Relaxed structures: TaNbP2

Films of TaNbP2 with (11-20) faces were cut to different thicknesses. Each has the bulk's composition, and bare surfaces. The in-plane lattice was held at the bulk's, and all atoms relaxed.

The (11-20) surface of TaNbP2 (P-6m2), 4.9 Å film, relaxed in PBEsol (VASP):
12
Lattice="6.6387 0 0 0 5.6934 0 0 0 16.2875" pbc="T T F"
P 1.681 4.785 6.327
P 4.957 4.785 6.327
Ta 0 3.024 6.806
Nb 3.319 2.953 6.833
P 1.619 1.728 8.144
P 5.019 1.728 8.144
Ta 0 5.488 8.144
Nb 3.319 5.509 8.144
Ta 0 3.024 9.482
Nb 3.319 2.953 9.455
P 1.681 4.785 9.961
P 4.957 4.785 9.961

The (11-20) surface of TaNbP2 (P-6m2), 6.6 Å film, relaxed in PBEsol (VASP):
16
Lattice="6.6387 0 0 0 5.6934 0 0 0 17.9312" pbc="T T F"
P 1.678 4.713 6.466
P 4.961 4.713 6.466
Nb 3.319 2.908 6.674
Ta 0 2.97 6.771
Ta 0 5.664 8.119
Nb 3.319 5.664 8.12
P 1.676 1.866 8.166
P 4.963 1.866 8.166
Ta 0 2.817 9.813
Nb 3.319 2.817 9.811
P 1.676 4.713 9.765
P 4.963 4.713 9.765
Ta 0 0.123 11.16
Nb 3.319 0.061 11.258
P 1.678 1.866 11.465
P 4.961 1.866 11.465

The (11-20) surface of TaNbP2 (P-6m2), 8.2 Å film, relaxed in PBEsol (VASP):
20
Lattice="6.6387 0 0 0 5.6934 0 0 0 19.575" pbc="T T F"
P 1.677 4.717 6.477
P 4.962 4.717 6.477
Nb 3.319 2.916 6.653
Ta 0 2.965 6.754
Ta 0 5.658 8.13
Nb 3.319 5.664 8.142
P 1.677 1.863 8.161
P 4.962 1.863 8.161
Nb 3.319 2.841 9.787
Ta 0 2.854 9.787
P 1.662 4.747 9.787
P 4.977 4.747 9.787
P 1.677 1.863 11.414
P 4.962 1.863 11.414
Ta 0 5.658 11.445
Nb 3.319 5.664 11.433
Ta 0 2.965 12.821
Nb 3.319 2.916 12.922
P 1.677 4.717 13.098
P 4.962 4.717 13.098

The (11-20) surface of TaNbP2 (P-6m2), 9.9 Å film, relaxed in PBEsol (VASP):
24
Lattice="6.6387 0 0 0 5.6934 0 0 0 21.2187" pbc="T T F"
P 1.682 4.714 6.477
P 4.956 4.714 6.477
Nb 3.319 2.906 6.647
Ta 0 2.967 6.737
Ta 0 5.655 8.124
Nb 3.319 5.668 8.134
P 1.674 1.864 8.163
P 4.965 1.864 8.163
Nb 3.319 2.847 9.799
Ta 0 2.854 9.791
P 1.662 4.747 9.792
P 4.977 4.747 9.792
Ta 0 0.007 11.428
Nb 3.319 0.001 11.42
P 1.662 1.9 11.427
P 4.977 1.9 11.427
Ta 0 2.808 13.095
Nb 3.319 2.821 13.084
P 1.674 4.711 13.056
P 4.965 4.711 13.056
Ta 0 0.12 14.481
Nb 3.319 0.059 14.572
P 1.682 1.867 14.742
P 4.956 1.867 14.742
